Crystal record: NbPt (P4/mmm)

The starting structure is a calculated one from the Alexandria database (agm002166858).

Our DFT code relaxed the cell in r2SCAN, with our DFT code's soft PAW datasets, plane waves to 500 eV, Gaussian smearing of 0.1 eV. A copy was also relaxed with PBEsol (our DFT code).

Computing times, on virtual CPUs of a shared AMD EPYC server
Method | k-points | One run
r2SCAN (our DFT code) | 13×13×9 | 22 s on 1 CPU
PBEsol (our DFT code) | 13×13×9 | 11 s on 1 CPU
r2SCAN+SOC (our DFT code) | 13×13×9 | 27 s on 1 CPU
HSE06 (our DFT code) | 11×11×7 | 26 s on 2 CPUs
RPA@r2SCAN (VASP) | n/a | not given
One run is the wall time to compute the 2-atom cell from scratch, at fixed geometry with those k-points, plus any analysis of its bands, orbitals and charges, which differs between methods. The RPA's time for a cell covers about twenty starts of its program, on the primitive cell and several k-meshes, which count as one run.

The plasma energy is the unscreened one, from the bands' slopes on the Fermi surface, which was sampled on a fine grid of its own, and not on the k-mesh. It is not the plasmon's energy, which is shifted by transitions between bands. Among metals that have been measured, Drude fits to optical data mostly come within 10% of such values for simple and noble metals. They are up to about 40% lower for transition metals and their compounds, and lower still for strongly correlated ones. The mean over directions is a root mean square. Spin-orbit coupling can matter with Pt: in tests on metals with 5d elements, it lowered the plasma energy by 5% typically and 17% at most. The resistivity is only the part that phonons cause in a perfect, ordered crystal, by the Boltzmann equation with harmonic phonons and no thermal expansion. In tests, half of 74 compounds measured 1.1 to 2 times r2SCAN's value, or 1.2 to 2.1 times PBEsol's, in part from their defects. A quarter measured more, carbides often several times as much, and a few about a third less than was computed. Spin-orbit coupling is left out, and can matter with Pt: in tests with Ta, W, Re, Ir and Pt, leaving it out put the resistivity 4 to 36% low. The mean over directions is the inverse of the mean conductivity, and is near a polycrystal's value.

Property | Method and value
Formation energy (eV/atom) | r2SCAN gives −0.717, PBEsol gives −0.685
Volume per atom (Å³) | r2SCAN gives 16.14, PBEsol gives 15.83
Resistivity from phonons at 300 K (mean over directions), in μΩ cm | r2SCAN gives 9.8, PBEsol gives 9.4
Drude plasma energy (mean over directions), in eV | r2SCAN gives 6.66, PBEsol gives 6.69

It has no band gap in r2SCAN, and the states at the Fermi level are mainly Nb d and Pt d. It has none in HSE06 either.

At 0 K, r2SCAN finds no imaginary vibration in a supercell of 150 atoms. The RPA's numerical error is about 5 meV per atom in a crystal with a clear gap and 15 in one without, or at times three times that, so it doesn't resolve smaller differences. In RPA@r2SCAN (VASP), at the r2SCAN geometry, this crystal's formation energy from the elements is −0.695 eV/atom.

{"space_group": "P4/mmm (No. 123)", "abc_angstrom": [2.803, 2.803, 4.111], "angles": [90, 90, 90], "sites": [["Nb", "1a", 0, 0, 0], ["Pt", "1d", 0.5, 0.5, 0.5]]}